Relaxed structures: BaNiO2

Biaxial strain was applied to BaNiO2 in the (100) plane. Positive strain is tensile. The atoms and the rest of the lattice relaxed, so that the only stress is the imposed one.

BaNiO2 (Cmcm), relaxed in HSE06 (VASP):
{"group": "Cmcm", "cell": {"a": 5.753, "b": 9.138, "c": 4.788}, "sites": [["Ba", "4c", 0, 0.3461, 0.75], ["Ni", "4a", 0, 0, 0], ["O", "8g", 0.2178, 0.0792, 0.75]]}

BaNiO2 (Cmcm), relaxed in PBEsol (VASP):
{"group": "Cmcm", "cell": {"a": 5.63, "b": 9.174, "c": 4.729}, "sites": [["Ba", "4c", 0, 0.3449, 0.75], ["Ni", "4a", 0, 0, 0], ["O", "8g", 0.2214, 0.081, 0.75]]}

BaNiO2 (Cmcm), +0.8% biaxial strain in the (100) plane, relaxed in HSE06 (VASP):
{"group": "Cmcm", "cell": {"a": 5.731, "b": 9.213, "c": 4.826}, "sites": [["Ba", "4c", 0, 0.3462, 0.75], ["Ni", "4a", 0, 0, 0], ["O", "8g", 0.2182, 0.0778, 0.75]]}

BaNiO2 (Cmcm), +0.8% biaxial strain in the (100) plane, relaxed in PBEsol (VASP):
{"group": "Cmcm", "cell": {"a": 5.603, "b": 9.248, "c": 4.766}, "sites": [["Ba", "4c", 0, 0.345, 0.75], ["Ni", "4a", 0, 0, 0], ["O", "8g", 0.2219, 0.0799, 0.75]]}

BaNiO2 (Cmcm), +0.8% biaxial strain in the (100) plane, relaxed in r2SCAN (VASP):
{"group": "Cmcm", "cell": {"a": 5.685, "b": 9.325, "c": 4.789}, "sites": [["Ba", "4c", 0, 0.345, 0.75], ["Ni", "4a", 0, 0, 0], ["O", "8g", 0.2203, 0.0789, 0.75]]}

BaNiO2 (Cmcm), +1.6% biaxial strain in the (100) plane, relaxed in HSE06 (VASP):
{"group": "Cmcm", "cell": {"a": 5.71, "b": 9.286, "c": 4.864}, "sites": [["Ba", "4c", 0, 0.3464, 0.75], ["Ni", "4a", 0, 0, 0], ["O", "8g", 0.2186, 0.0764, 0.75]]}

BaNiO2 (Cmcm), +1.6% biaxial strain in the (100) plane, relaxed in PBEsol (VASP):
{"group": "Cmcm", "cell": {"a": 5.578, "b": 9.321, "c": 4.804}, "sites": [["Ba", "4c", 0, 0.3451, 0.75], ["Ni", "4a", 0, 0, 0], ["O", "8g", 0.2223, 0.0786, 0.75]]}

BaNiO2 (Cmcm), +1.6% biaxial strain in the (100) plane, relaxed in r2SCAN (VASP):
{"group": "Cmcm", "cell": {"a": 5.662, "b": 9.399, "c": 4.827}, "sites": [["Ba", "4c", 0, 0.3452, 0.75], ["Ni", "4a", 0, 0, 0], ["O", "8g", 0.2207, 0.0776, 0.75]]}

BaNiO2 (Cmcm), +2.4% biaxial strain in the (100) plane, relaxed in HSE06 (VASP):
{"group": "Cmcm", "cell": {"a": 5.69, "b": 9.359, "c": 4.902}, "sites": [["Ba", "4c", 0, 0.3468, 0.75], ["Ni", "4a", 0, 0, 0], ["O", "8g", 0.219, 0.0749, 0.75]]}

BaNiO2 (Cmcm), +2.4% biaxial strain in the (100) plane, relaxed in PBEsol (VASP):
{"group": "Cmcm", "cell": {"a": 5.555, "b": 9.395, "c": 4.842}, "sites": [["Ba", "4c", 0, 0.3454, 0.75], ["Ni", "4a", 0, 0, 0], ["O", "8g", 0.2227, 0.0774, 0.75]]}

BaNiO2 (Cmcm), +2.4% biaxial strain in the (100) plane, relaxed in r2SCAN (VASP):
{"group": "Cmcm", "cell": {"a": 5.64, "b": 9.473, "c": 4.865}, "sites": [["Ba", "4c", 0, 0.3455, 0.75], ["Ni", "4a", 0, 0, 0], ["O", "8g", 0.2211, 0.0762, 0.75]]}

BaNiO2 (Cmcm), +2.4% biaxial strain in the (100) plane, other dimensions held, relaxed in HSE06 (VASP):
{"group": "Cmcm", "cell": {"a": 5.753, "b": 9.359, "c": 4.902}, "sites": [["Ba", "4c", 0, 0.3469, 0.75], ["Ni", "4a", 0, 0, 0], ["O", "8g", 0.2174, 0.0746, 0.75]]}

BaNiO2 (Cmcm), +2.4% biaxial strain in the (100) plane, other dimensions held, relaxed in PBEsol (VASP):
{"group": "Cmcm", "cell": {"a": 5.629, "b": 9.395, "c": 4.842}, "sites": [["Ba", "4c", 0, 0.3456, 0.75], ["Ni", "4a", 0, 0, 0], ["O", "8g", 0.2207, 0.077, 0.75]]}

BaNiO2 (Cmcm), +2.4% biaxial strain in the (100) plane, other dimensions held, relaxed in r2SCAN (VASP):
{"group": "Cmcm", "cell": {"a": 5.71, "b": 9.473, "c": 4.865}, "sites": [["Ba", "4c", 0, 0.3457, 0.75], ["Ni", "4a", 0, 0, 0], ["O", "8g", 0.2192, 0.0759, 0.75]]}
